Relaxed structures: HfV2

In HfV2, one Hf atom in 8 was replaced by Sc or Y. All runs used one cell of 24 atoms, in which the atoms and the lattice relaxed.

Sc substituting for Hf in HfV2 (Fd-3m), 1 in 8, relaxed in PBEsol (VASP):
{"group": "P-43m", "cell": {"a": 7.24}, "sites": [["Hf", "3c", 0, 0.5, 0.5], ["Hf", "4e", 0.2493, 0.2493, 0.7507], ["Sc", "1a", 0, 0, 0], ["V", "4e", 0.3755, 0.3755, 0.3755], ["V", "12i", 0.1302, 0.1302, 0.3864]]}

Y substituting for Hf in HfV2 (Fd-3m), 1 in 8, relaxed in PBEsol (VASP):
{"group": "P-43m", "cell": {"a": 7.27}, "sites": [["Hf", "3c", 0, 0.5, 0.5], ["Hf", "4e", 0.2506, 0.2506, 0.7494], ["V", "4e", 0.3756, 0.3756, 0.3756], ["V", "12i", 0.1326, 0.1326, 0.3909], ["Y", "1a", 0, 0, 0]]}
